Computed properties of LaGa6Si (P4/mmm)

LaGa6Si was modelled from LaGa6Al (P4/mmm) by replacing Al by Si.

We optimised the atoms and lattice with plane-wave r2SCAN, keeping the symmetry. For comparison we relaxed it with the hybrid HSE06 and PBEsol.

Computing times, on virtual CPUs of a shared AMD EPYC server
Method | k-points | One run
r2SCAN | 8×8×5 | 43 s on 1 CPU
PBEsol | 8×8×5 | 58 s on 1 CPU
r2SCAN+SOC | 8×8×5 | 45 s on 2 CPUs
HISS | 7×7×4 | 51 s on 4 CPUs
HSE06 | 7×7×4 | 49 s on 4 CPUs
One run is the wall time to compute the 8-atom cell from scratch, at fixed geometry with those k-points, plus any analysis of its bands, orbitals and charges, which differs between methods.

The resistivity is only the part that phonons cause in a perfect, ordered crystal, by the Boltzmann equation with harmonic phonons and no thermal expansion. In tests, half of 74 compounds measured 1.1 to 2 times r2SCAN's value, or 1.2 to 2.1 times PBEsol's, in part from their defects. A quarter measured more, carbides often several times as much, and a few about a third less than was computed. The mean over directions is the inverse of the mean conductivity, and is near a polycrystal's value. HSE06 tends to make a metal's bands too wide and its moments too large, so a GGA is often nearer to measurement.

Formation energy (eV/atom): r2SCAN gives −0.273, HSE06 gives −0.266, PBEsol gives −0.279
Volume per atom (Å³): r2SCAN gives 19.72, HSE06 gives 19.92, PBEsol gives 19.32
Resistivity from phonons at 300 K (mean over directions), in μΩ cm: r2SCAN gives 23.7, PBEsol gives 21.2
Bulk modulus (GPa): PBEsol gives 73

It has no band gap in r2SCAN. It has none in HISS or HSE06 either.

At 0 K, r2SCAN finds no imaginary vibration in a supercell of 144 atoms, though the machine-learned potential PET-MAD-S 1.6 finds it unstable, with imaginary vibration at the zone centre (down to 37i cm⁻¹).

data_LaGa6Si
_symmetry_space_group_name_H-M 'P4/mmm'
_symmetry_Int_Tables_number 123
_cell_length_a 4.674
_cell_length_b 4.674
_cell_length_c 7.222
_cell_angle_alpha 90
_cell_angle_beta 90
_cell_angle_gamma 90
loop_
_atom_site_label
_atom_site_fract_x
_atom_site_fract_y
_atom_site_fract_z
Si1 0 0 0.5
Ga1 0.5 0.5 0.1697
Ga2 0 0.5 0.3237
La1 0 0 0